Crystal record: Al4AsBi3 (Pmm2)

Al4AsBi3 was built from Ga4AsSb3 (Pmm2; itself made from GaSb by substitution) by replacing Ga by Al, then replacing Sb by Bi.

Method
Structure relaxed by HSE06 in our DFT code. Relaxed separately: r2SCAN (our DFT code) and the machine-learned potential MACE-MPA-0.

Computing times, on virtual CPUs of a shared AMD EPYC server
Method | k-points | One run
HSE06 (our DFT code) | 6×3×5 | 1.7 min on 2 CPUs
HSE06 (VASP) | 4×2×3 | not given
r2SCAN (our DFT code) | 6×3×5 | 57 s on 1 CPU
rSCAN (GPAW) | 6×3×5 | not given
LMBJ (VASP) | 6×3×5 | not given
HISS (our DFT code) | 4×2×3 | 74 s on 1 CPU
MACE-MPA-0 | n/a | under 1 s on 1 CPU
One run is the wall time to compute the 8-atom cell from scratch, at fixed geometry with those k-points, plus any analysis of its bands, orbitals and charges, which differs between methods. Semilocal runs correct the energies, forces and stresses of HSE06 (VASP) for a coarse k-mesh, and a single run's time leaves them out.

Spin-orbit coupling is left out of the properties listed below, though the crystal holds Bi.

Structure
The crystal is orthorhombic (Pmm2). Its primitive cell in JSON:
{"lattice_angstrom": [[4.3701, 0.0, 0.0], [0.0, 8.7579, 0.0], [0.0, 0.0, 6.1588]], "species": ["Al", "Al", "Al", "Al", "As", "Bi", "Bi", "Bi"], "fractional": [[0.0, 0.0, 0.0339], [0.5, 0.7697, 0.4874], [0.0, 0.5, 0.9892], [0.5, 0.2303, 0.4874], [0.5, 0.0, 0.249], [0.0, 0.7608, 0.7504], [0.5, 0.5, 0.2524], [0.0, 0.2392, 0.7504]]}

Stability
At 0 K, PBEsol in our DFT code finds no imaginary vibration at the zone centre.

Properties
Method | Band gap (eV) | Formation energy (eV/atom) | Volume per atom (Å³) | Bulk modulus (GPa)
HSE06 | 0.45 | −0.143 | 29.46 | n/a
r2SCAN | 0.25 | −0.123 | 29.60 | n/a
MACE-MPA-0 | n/a | −0.028 | 30.39 | 49

In HSE06 the gap is nearly direct; the valence edge is mainly Bi p; the conduction edge is mainly Al s and Bi s. The hybrid HISS in our DFT code disagrees on the band gap, giving 0.78 eV. All-electron LDA in the program FLEUR disagrees on the band gap, giving 0.00 eV.